Trigonal MgHg2Zn5S8 from first principles

The starting structure is that of ZnS (P6_3mc), with 1/8 of the Zn replaced by Mg and 1/4 of the Zn replaced by Hg in one ordered arrangement.

We optimised the atoms and lattice with plane-wave r2SCAN in our DFT code, keeping the symmetry. We then ran the hybrid HSE06 (VASP) on the result.

Computing times, on virtual CPUs of a shared AMD EPYC server
Method | k-points | One run
r2SCAN (our DFT code) | 7×7×1 | 51 s on 1 CPU
revTPSS (VASP) | 7×7×1 | not given
TASK (VASP) | 7×7×1 | not given
M06-2X (VASP) | 4×4×1 | not given
HSE06 (VASP) | 4×4×1 | not given
One run is the wall time to compute the 16-atom cell from scratch, at fixed geometry with those k-points, plus any analysis of its bands, orbitals and charges, which differs between methods.

Spin-orbit coupling is left out of the properties listed below, though the crystal holds Hg. The formation energy's elemental references include the S8 molecule. For the thermal conductivity, force constants were fitted to randomly displaced supercells, with k-meshes of their own, for the phonons' Boltzmann equation with three-phonon, four-phonon and isotope scattering. The crystal is perfect, ordered and at its 0 K volume, and conduction and scattering by electrons are left out. With r2SCAN or PBEsol, half of about 90 measured crystals came within a fifth and nine in ten within a factor of 2, not counting the softest and most anharmonic, for which no value is given. Heat that tunnels between modes is added, by Wigner's formula. A random alloy can conduct several times less than an ordered one, and tens of times less if its masses differ widely.

The crystal is trigonal (P3m1). Its primitive cell in extended XYZ format, in Å:
16
Lattice="3.9099 0 0 -1.955 3.3861 0 0 0 25.9012" pbc="T T T"
Mg 0 0 6.336
S 0 2.257 15.491
S 0 0 25.236
S 1.955 1.129 5.467
S 0 0 8.784
S 1.955 1.129 22.179
S 1.955 1.129 11.843
S 0 0 18.529
S 0 2.257 2.4
Zn 1.955 1.129 3.139
Zn 0 2.257 0.071
Zn 0 0 22.905
Zn 1.955 1.129 9.529
Zn 0 0 16.209
Hg 1.955 1.129 19.658
Hg 0 2.257 12.969

Method | Band gap (eV) | Formation energy (eV/atom) | Volume per atom (Å³) | Mean lattice thermal conductivity at 300 K (W/(m K))
r2SCAN | 1.09 | −0.859 | 21.43 | 2.84
HSE06 | 1.72 | n/a | n/a | n/a

In r2SCAN the gap is direct; the valence edge is mainly S p; the conduction edge is mainly Hg s, S s and Zn s. M06-2X typically makes a semiconductor's gap 2.3 eV too wide. The hybrid M06-2X in the program VASP disagrees on the band gap, giving 4.25 eV. rVV10 in the program Quantum ESPRESSO disagrees on the band gap, giving 0.56 eV.

At 0 K, r2SCAN finds no imaginary vibration at the zone centre, though PBEsol in our DFT code finds a vibration that is very soft or unstable.